Relaxed structures: Cs2KHoCl6

In Cs2KHoCl6, every Ho atom was replaced by Sc, Y or Bi. Each began in the structure of Cs2KHoCl6, and the atoms and the lattice relaxed within its symmetry.

Cs2KHoCl6 (Fm-3m), spin-polarized, unstable to distortion according to a learned potential, relaxed in PBEsol (VASP):
{"group": "Fm-3m", "cell": {"a": 11.065}, "sites": [["Cl", "24e", 0, 0, 0.2657], ["Cs", "8c", 0.25, 0.25, 0.25], ["Ho", "4b", 0, 0, 0.5], ["K", "4a", 0, 0, 0]]}

Cs2KScCl6 (Fm-3m), relaxed in PBEsol (VASP):
{"group": "Fm-3m", "cell": {"a": 10.818}, "sites": [["Cl", "24e", 0, 0, 0.2719], ["Cs", "8c", 0.25, 0.25, 0.25], ["K", "4a", 0, 0, 0], ["Sc", "4b", 0, 0, 0.5]]}

Cs2KBiCl6 (Fm-3m), unstable to distortion according to a learned potential, relaxed in PBEsol (VASP):
{"group": "Fm-3m", "cell": {"a": 11.238}, "sites": [["Bi", "4b", 0, 0, 0.5], ["Cl", "24e", 0, 0, 0.2612], ["Cs", "8c", 0.25, 0.25, 0.25], ["K", "4a", 0, 0, 0]]}

Cs2KScCl6 (Fm-3m), held on the lattice of Cs2KHoCl6, relaxed in PBEsol (VASP):
{"group": "Fm-3m", "cell": {"a": 11.065}, "sites": [["Cl", "24e", 0, 0, 0.275], ["Cs", "8c", 0.25, 0.25, 0.25], ["K", "4a", 0, 0, 0], ["Sc", "4b", 0, 0, 0.5]]}
